Relaxed structures: Sc2Zn2Sn

In Sc2Zn2Sn, a fraction x of the Sn atoms was replaced by Si. Every composition used one cell of 15 atoms with 3 of these sites, and the atoms and the lattice relaxed.

Sc2Zn2Sn (C2/m), relaxed in r2SCAN (VASP):
{"group": "C2/m", "cell": {"a": 4.285, "b": 13.516, "c": 3.312, "beta": 90.02}, "sites": [["Sc", "4g", 0, 0.1233, 0], ["Sn", "2d", 0, 0.5, 0.5], ["Zn", "4h", 0, 0.2959, 0.5]]}

Sc2Zn2Sn (started in C2/m), relaxed in PBEsol (GPAW):
{"group": "Cmmm", "cell": {"a": 4.267, "b": 13.455, "c": 3.229}, "sites": [["Sc", "4i", 0, 0.1219, 0], ["Sn", "2c", 0, 0.5, 0.5], ["Zn", "4j", 0, 0.2958, 0.5]]}

Sc2Zn2Sn (C2/m), relaxed in LDA (VASP):
{"group": "C2/m", "cell": {"a": 4.224, "b": 13.324, "c": 3.197, "beta": 90.01}, "sites": [["Sc", "4g", 0, 0.1222, 0], ["Sn", "2d", 0, 0.5, 0.5], ["Zn", "4h", 0, 0.2956, 0.5]]}

Sc2Zn2Sn (C2/m), relaxed in OFR2 (VASP):
{"group": "C2/m", "cell": {"a": 4.256, "b": 13.435, "c": 3.273, "beta": 90.04}, "sites": [["Sc", "4g", 0, 0.1231, 0], ["Sn", "2d", 0, 0.5, 0.5], ["Zn", "4h", 0, 0.2959, 0.5]]}

Sc2Zn2Sn (C2/m), relaxed in SCAN (VASP):
{"group": "C2/m", "cell": {"a": 4.236, "b": 13.406, "c": 3.343, "beta": 90.02}, "sites": [["Sc", "4g", 0, 0.1252, 0], ["Sn", "2d", 0, 0.5, 0.5], ["Zn", "4h", 0, 0.2963, 0.5]]}

Sc6Zn6Sn2Si (C2/m), relaxed in PBEsol (GPAW):
{"group": "C2/m", "cell": {"a": 7.639, "b": 13.274, "c": 5.295, "beta": 93.02}, "sites": [["Sc", "4h", 0, 0.1164, 0.5], ["Sc", "8j", 0.1724, 0.3806, 0.838], ["Si", "2a", 0, 0, 0], ["Sn", "4i", 0.1676, 0.5, 0.3307], ["Zn", "4g", 0, 0.1989, 0], ["Zn", "8j", 0.1583, 0.2948, 0.3392]]}

Sc6Zn6Sn2Si (C2/m), relaxed in LDA (VASP):
{"group": "C2/m", "cell": {"a": 7.562, "b": 13.134, "c": 5.244, "beta": 92.97}, "sites": [["Sc", "4h", 0, 0.1165, 0.5], ["Sc", "8j", 0.1724, 0.3803, 0.8379], ["Si", "2a", 0, 0, 0], ["Sn", "4i", 0.1676, 0.5, 0.3304], ["Zn", "4g", 0, 0.1987, 0], ["Zn", "8j", 0.1581, 0.2946, 0.3393]]}

Sc6Zn6Sn2Si (C2/m), relaxed in OFR2 (VASP):
{"group": "C2/m", "cell": {"a": 7.715, "b": 13.26, "c": 5.315, "beta": 94.0}, "sites": [["Sc", "4g", 0, 0.3825, 0], ["Sc", "8j", 0.1724, 0.1208, 0.339], ["Si", "2d", 0, 0.5, 0.5], ["Sn", "4i", 0.1663, 0, 0.8324], ["Zn", "4h", 0, 0.3017, 0.5], ["Zn", "8j", 0.1572, 0.2054, 0.8401]]}

Sc6Zn6Sn2Si (C2/m), relaxed in SCAN (VASP):
{"group": "C2/m", "cell": {"a": 7.813, "b": 13.194, "c": 5.343, "beta": 95.25}, "sites": [["Sc", "4g", 0, 0.3809, 0], ["Sc", "8j", 0.1718, 0.1229, 0.339], ["Si", "2d", 0, 0.5, 0.5], ["Sn", "4i", 0.1656, 0, 0.8322], ["Zn", "4h", 0, 0.3022, 0.5], ["Zn", "8j", 0.1598, 0.2049, 0.8383]]}

Sc6Zn6SnSi2 (C2/m), relaxed in PBEsol (GPAW):
{"group": "C2/m", "cell": {"a": 7.535, "b": 13.087, "c": 5.237, "beta": 92.72}, "sites": [["Sc", "4g", 0, 0.3826, 0], ["Sc", "8j", 0.1585, 0.1139, 0.3226], ["Si", "4i", 0.1708, 0, 0.8295], ["Sn", "2d", 0, 0.5, 0.5], ["Zn", "4h", 0, 0.2942, 0.5], ["Zn", "8j", 0.1767, 0.1998, 0.8246]]}

Sc6Zn6SnSi2 (C2/m), relaxed in LDA (VASP):
{"group": "C2/m", "cell": {"a": 7.45, "b": 12.947, "c": 5.187, "beta": 92.5}, "sites": [["Sc", "4g", 0, 0.3825, 0], ["Sc", "8j", 0.1588, 0.1139, 0.3235], ["Si", "4i", 0.1695, 0, 0.8312], ["Sn", "2d", 0, 0.5, 0.5], ["Zn", "4h", 0, 0.2938, 0.5], ["Zn", "8j", 0.1759, 0.1997, 0.8257]]}

Sc2Zn2Si (C2/m), relaxed in r2SCAN (VASP):
{"group": "C2/m", "cell": {"a": 4.179, "b": 12.981, "c": 3.135, "beta": 90.02}, "sites": [["Sc", "4g", 0, 0.1131, 0], ["Si", "2d", 0, 0.5, 0.5], ["Zn", "4h", 0, 0.2999, 0.5]]}

Sc2Zn2Si (C2/m), relaxed in PBEsol (GPAW):
{"group": "C2/m", "cell": {"a": 4.164, "b": 12.923, "c": 3.063, "beta": 90.07}, "sites": [["Sc", "4g", 0, 0.112, 0], ["Si", "2d", 0, 0.5, 0.5], ["Zn", "4h", 0, 0.2999, 0.5]]}

Sc2Zn2Si (C2/m), relaxed in LDA (VASP):
{"group": "C2/m", "cell": {"a": 4.129, "b": 12.774, "c": 3.024, "beta": 90.1}, "sites": [["Sc", "4g", 0, 0.1119, 0], ["Si", "2d", 0, 0.5, 0.5], ["Zn", "4h", 0, 0.2998, 0.5]]}
